Li4TaCo3O8 (R-3m)

Li4TaCo3O8 was modelled from Li4NbCo3O8 (R-3m) by replacing Nb by Ta.

PBEsol: plane-wave DFT (VASP), gave the structure
HSE06: hybrid DFT (VASP), at the PBEsol geometry
PBE+U: plane-wave DFT (GPAW; U = 3.3 eV on Co 3d), at the PBEsol geometry

Computing times, on virtual CPUs of a shared server
Method | k-points | One run
PBEsol (VASP) | 7×7×7 | not given
PBE+U (GPAW) | 7×7×7 | 5.7 min on 8 CPUs
r2SCAN (VASP) | 7×7×7 | not given
HSE06 (VASP) | 3×3×3 | not given
One run is the wall time to compute the 16-atom cell from scratch, at fixed geometry with those k-points, plus any analysis of its bands, orbitals and charges, which differs between methods.

The HSE06 k-mesh misses a band edge, which was reached by a step of 0.09 eV along the PBEsol bands. Bulk Li4TaCo3O8 was computed with parallel spins. At its relaxed geometry under PBEsol, one antiparallel start ends about 30 meV per magnetic atom higher, and no other order was tried.

{"space_group": "R-3m (No. 166, hexagonal axes)", "abc_angstrom": [5.824, 5.824, 14.67], "angles": [90, 90, 120], "sites": [["Li", "3b", 0, 0, 0.5], ["Li", "9d", 0, 0.5, 0.5], ["O", "6c", 0, 0, 0.2594], ["O", "18h", 0.1603, 0.3205, 0.0811], ["Co", "9e", 0, 0.5, 0], ["Ta", "3a", 0, 0, 0]]}

Li has 6 O at 2.07 to 2.16 Å; Ta has 6 O at 2.01 Å; Co has 6 O at 2.00 to 2.09 Å.

At 0 K, the machine-learned potential MACE-MPA-0 finds no imaginary vibration at the zone centre.

Property | PBEsol | HSE06 | PBE+U
Band gap (eV) | 0.02 | 0.13 | 0.15
Formation energy (eV/atom) | −1.776 | n/a | n/a
Spin moment per atom (μB) | 0.62 | 0.62 | 0.62
Volume per atom (Å³) | 8.98 | n/a | n/a

The PBEsol gap is so narrow that the bands may be crossed or inverted. The machine-learned potential MACE-MPA-0 disagrees on the volume per atom, giving 9.64 Å³.